CaCdTi4O8 (Amm2)

This crystal was derived from CaTi2O4 (Cmcm) by replacing 50% of the Ca by Mg in an ordered pattern, then replacing Mg by Cd.

Our DFT code relaxed the cell in r2SCAN, with our DFT code's soft PAW datasets, plane waves to 500 eV, Gaussian smearing of 0.1 eV. That geometry also served for BEEF-vdW (VASP) and LDA (VASP). A copy was also relaxed with the machine-learned potential MACE-MPA-0.

Computing times, on virtual CPUs of a shared AMD EPYC server
Method | k-points | One run
r2SCAN (our DFT code) | 12×12×3 | 3 min on 1 CPU
r2SCAN (VASP) | 12×12×3 | not given
BEEF-vdW (VASP) | 12×12×3 | not given
LDA (VASP) | 12×12×3 | not given
r2SCAN+D3(BJ) (our DFT code) | 12×12×3 | 3.5 min on 2 CPUs
HSE06 (our DFT code) | 11×11×3 | 2.1 min on 8 CPUs
MACE-MPA-0 | n/a | under 1 s on 1 CPU
PBEsol+DMFT (w2dynamics) | 12×12×4 | not given
One run is the wall time to compute the 14-atom cell from scratch, at fixed geometry with those k-points, plus any analysis of its bands, orbitals and charges, which differs between methods. DMFT's k-points and times are for primitive cells, which can have fewer atoms, and one run covers its bands and all the iterations of its loop.

BEEF-vdW is a GGA with nonlocal correlation for dispersion forces, fitted with surface chemistry in mind. The density of states is a broadened average over interpolated bands, and can be 20% or more from the value at the Fermi level itself.

data_CaCdTi4O8
_symmetry_space_group_name_H-M 'Amm2'
_symmetry_Int_Tables_number 38
_cell_length_a 10.101
_cell_length_b 3.046
_cell_length_c 9.692
_cell_angle_alpha 90
_cell_angle_beta 90
_cell_angle_gamma 90
loop_
_atom_site_label
_atom_site_fract_x
_atom_site_fract_y
_atom_site_fract_z
O1 0.2401 0 0.9949
O2 0.5 0 0.4455
O3 0 0 0.5613
O4 0.1442 0 0.2664
O5 0.3567 0 0.7323
Cd1 0.5 0 0.1236
Ca1 0 0 0.8793
Ti1 0.3136 0 0.3778
Ti2 0.1844 0 0.6237

Property | Method and value
Formation energy (eV/atom) | r2SCAN gives −2.918, MACE-MPA-0 gives −2.818
Volume per atom (Å³) | r2SCAN gives 10.65, MACE-MPA-0 gives 11.19
Density of states within 0.4 eV of E_F (states/eV per atom) | r2SCAN gives 0.41, BEEF-vdW gives 0.46, LDA gives 0.45

It has no band gap in r2SCAN, and the states at the Fermi level are mainly Ti d. The tight-binding model GFN1-xTB disagrees on the density of states within 0.4 eV of E_F, giving 1.10 states/eV per atom. Dynamical mean-field theory (PBEsol+DMFT in w2dynamics; U = 4.6 eV and J = 0.57 eV on Ti d; a static U of 8 eV on O p) describes the paramagnet at 600 K. Such results depend on U and J, and some true Mott insulators stay metals. The paramagnet is a Fermi liquid. It has a mass enhancement of 1.5 and no large unscreened d moment.

At 0 K, MACE-MPA-0 finds it unstable against strain.